Crystal record: Ba6Au3Sb2As (C2/m)

This crystal was modelled from Ba2AuSb (Fm-3m) by replacing 33.3% of the Sb by As in an ordered pattern, then rearranging the As and Sb atoms into a pattern of space group C2/m.

Method
We optimised the atoms and lattice with plane-wave HSE06 in our DFT code, keeping the symmetry. For comparison we relaxed it with r2SCAN (our DFT code) and the machine-learned potential PET-OMat-S.

Computing times, on virtual CPUs of a shared AMD EPYC server
Method | k-points | One run
HSE06 (our DFT code) | 3×3×3 | 4.7 min on 8 CPUs
r2SCAN (our DFT code) | 3×3×3 | 2.7 min on 2 CPUs
r2SCAN+D4+SOC (our DFT code) | 3×3×3 | 1.9 min on 8 CPUs
HISS (our DFT code) | 2×2×2 | 83 s on 4 CPUs
PET-OMat-S | n/a | under 1 s on 1 CPU
One run is the wall time to compute the 24-atom cell from scratch, at fixed geometry with those k-points, plus any analysis of its bands, orbitals and charges, which differs between methods.

Spin-orbit coupling is left out of the properties listed below, though the crystal holds Sb.

Structure
data_Ba6Au3Sb2As
_symmetry_space_group_name_H-M 'C2/m'
_symmetry_Int_Tables_number 12
_cell_length_a 10.013
_cell_length_b 17.352
_cell_length_c 10.014
_cell_angle_alpha 90
_cell_angle_beta 109.46
_cell_angle_gamma 90
loop_
_atom_site_label
_atom_site_fract_x
_atom_site_fract_y
_atom_site_fract_z
As1 0 0.3335 0
Sb1 0 0.1673 0.5
Sb2 0 0 0
Sb3 0 0.5 0.5
Ba1 0.1207 0.3329 0.363
Ba2 0.3686 0.3296 0.117
Ba3 0.3802 0 0.118
Ba4 0.1253 0 0.3741
Au1 0.2491 0.1647 0.2536
Au2 0.2451 0 0.7497

Stability
At 0 K, PBEsol in our DFT code finds no imaginary vibration at the zone centre.

Properties
Property | Method and value
Band gap (eV) | HSE06 gives 0.96, r2SCAN gives 0.89
Formation energy (eV/atom) | HSE06 gives −1.039, r2SCAN gives −1.124, PET-OMat-S gives −0.935
Volume per atom (Å³) | HSE06 gives 34.18, r2SCAN gives 34.06, PET-OMat-S gives 35.02
Bulk modulus (GPa) | PET-OMat-S gives 31

In HSE06 the gap is indirect. AK13 in the program VASP disagrees on the band gap, giving 1.37 eV. PBEsol in our DFT code disagrees on the band gap, giving 0.52 eV.